Tetragonal TaWPd2 from first principles

TaWPd2 was derived from TaPd (P4/nmm) by replacing 50% of the Ta by V in an ordered pattern, then replacing V by W.

Structure relaxed by r2SCAN in our DFT code. Also run on that structure: RPA@r2SCAN (VASP). Relaxed separately: the hybrid HSE06 (our DFT code).

Computing times, on virtual CPUs of a shared AMD EPYC server
Method | k-points | One run
r2SCAN (our DFT code) | 13×13×7 | 60 s on 1 CPU
r2SCAN (VASP) | 13×13×7 | not given
r2SCAN+SOC (our DFT code) | 13×13×7 | 1.7 min on 1 CPU
HSE06 (our DFT code) | 11×11×6 | 42 s on 6 CPUs
RPA@r2SCAN (VASP) | n/a | not given
One run is the wall time to compute the 4-atom cell from scratch, at fixed geometry with those k-points, plus any analysis of its bands, orbitals and charges, which differs between methods. The RPA's time for a cell covers about twenty starts of its program, on the primitive cell and several k-meshes, which count as one run.

The RPA's numerical error is about 5 meV per atom in a crystal with a clear gap and 15 in one without, or at times three times that, so it doesn't resolve smaller differences. The Fermi velocity is from interpolated bands, which at times puts it 10 to 20% too low. HSE06 tends to make a metal's bands too wide and its moments too large, so a GGA is often nearer to measurement. The density of states is a broadened average over interpolated bands, and can be 20% or more from the value at the Fermi level itself.

{"space_group": "P4mm (No. 99)", "abc_angstrom": [3.281, 3.281, 5.891], "angles": [90, 90, 90], "sites": [["Pd", "1b", 0.5, 0.5, 0.6273], ["Pd", "1a", 0, 0, 0.3671], ["W", "1b", 0.5, 0.5, 0.1388], ["Ta", "1a", 0, 0, 0.8668]]}

Property | Method and value
Formation energy (eV/atom) | r2SCAN gives −0.075, HSE06 gives −0.136, RPA@r2SCAN gives −0.109
Volume per atom (Å³) | r2SCAN gives 15.86, HSE06 gives 15.79
Density of states at E_F (states/eV per atom) | r2SCAN gives 1.04, HSE06 gives 0.86
Highest phonon at Γ (cm⁻¹) | r2SCAN gives 185, HSE06 gives 192
Mean Fermi velocity (10⁵ m/s) | r2SCAN gives 2.8, HSE06 gives 3.1

It has no band gap in r2SCAN, and the states at the Fermi level are mainly W d and Pd d. It has none in HSE06 either.

At 0 K, r2SCAN finds no imaginary vibration at the zone centre, though PBEsol in our DFT code finds it unstable against strain.